Relaxed structures: ZnSiN2

In ZnSiN2, every N atom was replaced by P, As or Sb. Each began in the structure of ZnSiN2, and the atoms and the lattice relaxed within its symmetry.

ZnSiP2 (Pna21), relaxed in HSE06 (VASP):
{"group": "Pna2_1", "cell": {"a": 6.468, "b": 7.599, "c": 6.211}, "sites": [["P", "4a", 0.0695, 0.6171, 0.3644], ["P", "4a", 0.0956, 0.1333, 0.3855], ["Si", "4a", 0.0744, 0.6263, 0], ["Zn", "4a", 0.0881, 0.1235, 0.0022]]}

ZnSiP2 (Pna21), relaxed in PBEsol (VASP):
{"group": "Pna2_1", "cell": {"a": 6.439, "b": 7.542, "c": 6.179}, "sites": [["P", "4a", 0.0717, 0.6198, 0.3669], ["P", "4a", 0.0931, 0.1305, 0.3828], ["Si", "4a", 0.0755, 0.6263, 0], ["Zn", "4a", 0.0884, 0.1236, 0.0026]]}

ZnSiAs2 (Pna21), relaxed in HSE06 (VASP):
{"group": "Pna2_1", "cell": {"a": 6.755, "b": 7.919, "c": 6.477}, "sites": [["As", "4a", 0.0708, 0.6192, 0.3667], ["As", "4a", 0.094, 0.1308, 0.3835], ["Si", "4a", 0.0747, 0.6265, 0], ["Zn", "4a", 0.0891, 0.1236, 0.002]]}

ZnSiAs2 (Pna21), relaxed in PBEsol (VASP):
{"group": "Pna2_1", "cell": {"a": 6.733, "b": 7.879, "c": 6.453}, "sites": [["As", "4a", 0.0727, 0.6217, 0.369], ["As", "4a", 0.0917, 0.1282, 0.3809], ["Si", "4a", 0.0756, 0.6265, 0], ["Zn", "4a", 0.0893, 0.1235, 0.0023]]}

ZnSiSb2 (Pna21), relaxed in HSE06 (VASP):
{"group": "Pna2_1", "cell": {"a": 7.347, "b": 8.555, "c": 7.023}, "sites": [["Sb", "4a", 0.075, 0.6227, 0.371], ["Sb", "4a", 0.0918, 0.1264, 0.3792], ["Si", "4a", 0.0755, 0.6272, 0.0004], ["Zn", "4a", 0.0889, 0.1236, 0.0016]]}

ZnSiSb2 (Pna21), relaxed in PBEsol (VASP):
{"group": "Pna2_1", "cell": {"a": 7.309, "b": 8.51, "c": 6.984}, "sites": [["Sb", "4a", 0.0769, 0.6247, 0.3734], ["Sb", "4a", 0.0897, 0.1237, 0.3767], ["Si", "4a", 0.0762, 0.6275, 0.0004], ["Zn", "4a", 0.0886, 0.1238, 0.0017]]}
